Computed properties of RbLiTe2 (P63/mmc)

RbLiTe2 was modelled from NaLiS2 (P63/mmc; itself made from NaS by substitution) by replacing S by Te, then replacing Na by Rb.

The geometry is from PBE (GPAW, 500 eV cutoff) under symmetry constraints. Single-point runs followed with the hybrid HSE06 (VASP) and r2SCAN (VASP). Values from the machine-learned potential MACE-MPA-0 follow a separate relaxation.

Computing times, on virtual CPUs of a shared server
Method | k-points | One run
PBE (GPAW) | 6×6×2 | 62 s on 2 CPUs
r2SCAN (VASP) | 6×6×2 | not given
HSE06 (VASP) | 3×3×1 | not given
MACE-MPA-0 | n/a | under 1 s on 1 CPU
One run is the wall time to compute the 8-atom cell from scratch, at fixed geometry with those k-points, plus any analysis of its bands, orbitals and charges, which differs between methods.

A machine-learned potential finds that this structure, once disturbed, distorts and gains at least 100 meV per atom. Spin-orbit coupling is left out of the properties listed below, though the crystal holds Te.

The crystal is hexagonal (P63/mmc). Its primitive cell in fractional coordinates:
a, b, c = 4.995, 4.995, 14.344 Å; α, β, γ = 90°, 90°, 120°
Li 0.3333 0.6667 0.25
Li 0.6667 0.3333 0.75
Rb 0 0 0
Rb 0 0 0.5
Te 0.3333 0.6667 0.6536
Te 0.6667 0.3333 0.1536
Te 0.6667 0.3333 0.3464
Te 0.3333 0.6667 0.8464

Rb has 6 Te at 3.63 Å; Li has 6 Te at 3.20 Å.

At 0 K, MACE-MPA-0 finds it unstable, with imaginary vibration at the zone centre (down to 32i cm⁻¹).

Property | PBE | HSE06 | MACE-MPA-0 | r2SCAN
Band gap (eV) | 0.02 | 0.76 | n/a | 0.26
Formation energy (eV/atom) | −0.673 | n/a | −0.715 | n/a
Volume per atom (Å³) | 38.74 | n/a | 39.27 | n/a

The PBE gap is so narrow that the bands may be crossed or inverted.